Relaxed structures: BaPbSn2O6

Biaxial strain was applied to BaPbSn2O6 in the (100) plane. Positive strain is tensile. The atoms and the rest of the lattice relaxed, so that the only stress is the imposed one.

BaPbSn2O6 (Pmm2), relaxed in PBE (VASP):
{"group": "Pmm2", "cell": {"a": 4.176, "b": 8.329, "c": 4.175}, "sites": [["Ba", "1d", 0.5, 0.5, 0.4244], ["O", "1a", 0, 0, 0.9792], ["O", "1b", 0, 0.5, 0.9275], ["O", "2g", 0, 0.255, 0.4291], ["O", "2h", 0.5, 0.2434, 0.9536], ["Pb", "1c", 0.5, 0, 0.3408], ["Sn", "2g", 0, 0.2485, 0.9213]]}

BaPbSn2O6 (Pmm2), -1% biaxial strain in the (100) plane, relaxed in PBE (VASP):
{"group": "Pmm2", "cell": {"a": 4.203, "b": 8.245, "c": 4.134}, "sites": [["Ba", "1d", 0.5, 0.5, 0.426], ["O", "1a", 0, 0, 0.9791], ["O", "1b", 0, 0.5, 0.9279], ["O", "2g", 0, 0.2549, 0.4286], ["O", "2h", 0.5, 0.2433, 0.9504], ["Pb", "1c", 0.5, 0, 0.3446], ["Sn", "2g", 0, 0.2484, 0.9221]]}

BaPbSn2O6 (Pmm2), +1% biaxial strain in the (100) plane, relaxed in PBE (VASP):
{"group": "Pmm2", "cell": {"a": 4.15, "b": 8.412, "c": 4.217}, "sites": [["Ba", "1d", 0.5, 0.5, 0.4224], ["O", "1a", 0, 0, 0.9795], ["O", "1b", 0, 0.5, 0.9271], ["O", "2g", 0, 0.2552, 0.4297], ["O", "2h", 0.5, 0.2433, 0.9571], ["Pb", "1c", 0.5, 0, 0.337], ["Sn", "2g", 0, 0.2487, 0.9202]]}

BaPbSn2O6 (Pmm2), +2% biaxial strain in the (100) plane, relaxed in PBE (VASP):
{"group": "Pmm2", "cell": {"a": 4.126, "b": 8.495, "c": 4.259}, "sites": [["Ba", "1d", 0.5, 0.5, 0.4198], ["O", "1a", 0, 0, 0.9799], ["O", "1b", 0, 0.5, 0.9268], ["O", "2g", 0, 0.2557, 0.4305], ["O", "2h", 0.5, 0.2432, 0.9612], ["Pb", "1c", 0.5, 0, 0.3329], ["Sn", "2g", 0, 0.2489, 0.9186]]}

BaPbSn2O6 (Pmm2), +2% biaxial strain in the (100) plane, other dimensions held, relaxed in PBE (VASP):
{"group": "Pmm2", "cell": {"a": 4.176, "b": 8.495, "c": 4.259}, "sites": [["Ba", "1d", 0.5, 0.5, 0.4205], ["O", "1a", 0, 0, 0.9818], ["O", "1b", 0, 0.5, 0.9281], ["O", "2g", 0, 0.2571, 0.4309], ["O", "2h", 0.5, 0.2427, 0.9604], ["Pb", "1c", 0.5, 0, 0.3278], ["Sn", "2g", 0, 0.2491, 0.9196]]}
